Computed properties of AgBaGaF6 (P312)

This crystal was built from LiBaGaF6 (P-31c; itself made from LiCaAlF6 by substitution) by rearranging the Li and Ga atoms into a pattern of space group P312, then replacing Li by Ag.

We optimised the atoms and lattice with plane-wave PBE in VASP, keeping the symmetry. We then ran the hybrid PBE0@PBE (GPAW) on the result. For comparison we relaxed it with the machine-learned potential PET-MAD-S 1.6.

Computing times, on virtual CPUs of a shared server
Method | k-points | One run
PBE (VASP) | 6×6×5 | not given
r2SCAN+D3(BJ) (GPAW) | 6×6×5 | 4 min on 4 CPUs
PBE0@PBE (GPAW) | 3×3×3 | 1.9 min on 2 CPUs
PET-MAD-S 1.6 | n/a | under 1 s on 1 CPU
One run is the wall time to compute the 9-atom cell from scratch, at fixed geometry with those k-points, plus any analysis of its bands, orbitals and charges, which differs between methods.

A machine-learned potential finds that this structure, once disturbed, distorts and gains at least 12 meV per atom.

The crystal is trigonal (P312). Its primitive cell in extended XYZ format, in Å:
9
Lattice="0 5.8803 0 0 -2.9402 -5.0925 -5.345 0 0" pbc="T T T"
Ag -2.673 0 -3.395
Ga -2.673 2.94 -1.697
F -3.785 1.354 -1.67
F -3.785 3.758 -0.338
F -3.785 3.709 -3.085
F -1.56 4.527 -1.67
F -1.56 2.171 -3.085
F -1.56 2.123 -0.338
Ba 0 0 0

Ba has 6 F at 2.66 Å; Ga has 6 F at 1.94 Å; Ag has 6 F at 2.46 Å.

Property | PBE | PBE0@PBE | PET-MAD-S 1.6
Band gap (eV) | 2.68 | 5.52 | n/a
Formation energy (eV/atom) | −2.690 | n/a | −2.971
Volume per atom (Å³) | 17.78 | n/a | 16.99
Bulk modulus (GPa) | 50 | n/a | 55
Shear modulus (GPa) | 15 | n/a | 10
Highest TO phonon at Γ (cm⁻¹) | 489 | n/a | 530

In PBE the gap is nearly direct; the valence edge is mainly Ag d.

At 0 K, PBE finds a vibration that is very soft or unstable.